Relaxed structures: Sn

One point defect at a time was put into pure Sn: Sn vacancy; C interstitial. The perfect cell has 32 atoms. Its lattice was held, and the atoms relaxed.

Sn (I4/mmm), relaxed in PBE+D3 (VASP):
{"group": "I4/mmm", "cell": {"a": 3.92, "c": 3.494}, "sites": [["Sn", "2a", 0, 0, 0]]}

A neutral Sn vacancy in Sn (I4/mmm), 32-atom cell, relaxed in PBEsol (Quantum ESPRESSO):
{"group": "I4/mmm", "cell": {"a": 10.979, "c": 13.937}, "sites": [["Sn", "2b", 0, 0, 0.5], ["Sn", "4c", 0, 0.5, 0], ["Sn", "4d", 0, 0.5, 0.25], ["Sn", "4e", 0, 0, 0.2309], ["Sn", "8f", 0.25, 0.25, 0.25], ["Sn", "8h", 0.2426, 0.2426, 0], ["Sn", "16n", 0, 0.2428, 0.3741], ["Sn", "16n", 0, 0.2553, 0.1291]]}

A neutral C interstitial in Sn (I4/mmm), 32-atom cell, relaxed in PBEsol (Quantum ESPRESSO):
{"group": "I-42m", "cell": {"a": 10.979, "c": 13.937}, "sites": [["C", "2b", 0, 0, 0.5], ["Sn", "8i", 0.121, 0.121, 0.0632], ["Sn", "8i", 0.1234, 0.1234, 0.5812], ["Sn", "8i", 0.1274, 0.1274, 0.8076], ["Sn", "8i", 0.1354, 0.1354, 0.3023], ["Sn", "16j", 0.1083, 0.3751, 0.184], ["Sn", "16j", 0.1267, 0.3642, 0.4459]]}

A neutral C interstitial in Sn (I4/mmm), 32-atom cell, relaxed in PBE+D3 (VASP):
{"group": "I-42m", "cell": {"a": 11.087, "c": 13.977}, "sites": [["C", "2b", 0, 0, 0.5], ["Sn", "8i", 0.1199, 0.1199, 0.0639], ["Sn", "8i", 0.1221, 0.1221, 0.5823], ["Sn", "8i", 0.1291, 0.1291, 0.8078], ["Sn", "8i", 0.1365, 0.1365, 0.2999], ["Sn", "16j", 0.1061, 0.3761, 0.1823], ["Sn", "16j", 0.1277, 0.3619, 0.447]]}
